Relaxed structures: SrMgPt4Sn2

A uniaxial stress strained SrMgPt4Sn2 along [0001]. Positive strain is tensile. Indices refer to the conventional cell of the ordered crystal (R-3m). The atoms and the rest of the lattice relaxed, so that the only stress is the imposed one.

SrMgPt4Sn2 (R-3m), +0.5% uniaxial strain along [0001], relaxed in r2SCAN (VASP):
{"group": "R-3m", "cell": {"a": 4.503, "c": 27.7}, "sites": [["Mg", "3b", 0, 0, 0.5], ["Pt", "6c", 0, 0, 0.138], ["Pt", "6c", 0, 0, 0.4074], ["Sn", "6c", 0, 0, 0.2402], ["Sr", "3a", 0, 0, 0]]}

SrMgPt4Sn2 (R-3m), +0.5% uniaxial strain along [0001], relaxed in PBEsol (VASP):
{"group": "R-3m", "cell": {"a": 4.486, "c": 27.289}, "sites": [["Mg", "3b", 0, 0, 0.5], ["Pt", "6c", 0, 0, 0.1371], ["Pt", "6c", 0, 0, 0.4064], ["Sn", "6c", 0, 0, 0.2408], ["Sr", "3a", 0, 0, 0]]}

SrMgPt4Sn2 (R-3m), +1% uniaxial strain along [0001], relaxed in r2SCAN (VASP):
{"group": "R-3m", "cell": {"a": 4.499, "c": 27.838}, "sites": [["Mg", "3b", 0, 0, 0.5], ["Pt", "6c", 0, 0, 0.1381], ["Pt", "6c", 0, 0, 0.4076], ["Sn", "6c", 0, 0, 0.24], ["Sr", "3a", 0, 0, 0]]}

SrMgPt4Sn2 (R-3m), +1% uniaxial strain along [0001], relaxed in PBEsol (VASP):
{"group": "R-3m", "cell": {"a": 4.482, "c": 27.425}, "sites": [["Mg", "3b", 0, 0, 0.5], ["Pt", "6c", 0, 0, 0.1372], ["Pt", "6c", 0, 0, 0.4066], ["Sn", "6c", 0, 0, 0.2406], ["Sr", "3a", 0, 0, 0]]}

SrMgPt4Sn2 (R-3m), +1.5% uniaxial strain along [0001], relaxed in r2SCAN (VASP):
{"group": "R-3m", "cell": {"a": 4.496, "c": 27.976}, "sites": [["Mg", "3b", 0, 0, 0.5], ["Pt", "6c", 0, 0, 0.1382], ["Pt", "6c", 0, 0, 0.4079], ["Sn", "6c", 0, 0, 0.2398], ["Sr", "3a", 0, 0, 0]]}

SrMgPt4Sn2 (R-3m), +1.5% uniaxial strain along [0001], relaxed in PBEsol (VASP):
{"group": "R-3m", "cell": {"a": 4.478, "c": 27.561}, "sites": [["Mg", "3b", 0, 0, 0.5], ["Pt", "6c", 0, 0, 0.1373], ["Pt", "6c", 0, 0, 0.4069], ["Sn", "6c", 0, 0, 0.2404], ["Sr", "3a", 0, 0, 0]]}

SrMgPt4Sn2 (R-3m), +1.5% uniaxial strain along [0001], other dimensions held, relaxed in r2SCAN (VASP):
{"group": "R-3m", "cell": {"a": 4.508, "c": 27.976}, "sites": [["Mg", "3b", 0, 0, 0.5], ["Pt", "6c", 0, 0, 0.1383], ["Pt", "6c", 0, 0, 0.408], ["Sn", "6c", 0, 0, 0.2398], ["Sr", "3a", 0, 0, 0]]}

SrMgPt4Sn2 (R-3m), +1.5% uniaxial strain along [0001], other dimensions held, relaxed in PBEsol (VASP):
{"group": "R-3m", "cell": {"a": 4.49, "c": 27.561}, "sites": [["Mg", "3b", 0, 0, 0.5], ["Pt", "6c", 0, 0, 0.1374], ["Pt", "6c", 0, 0, 0.407], ["Sn", "6c", 0, 0, 0.2403], ["Sr", "3a", 0, 0, 0]]}
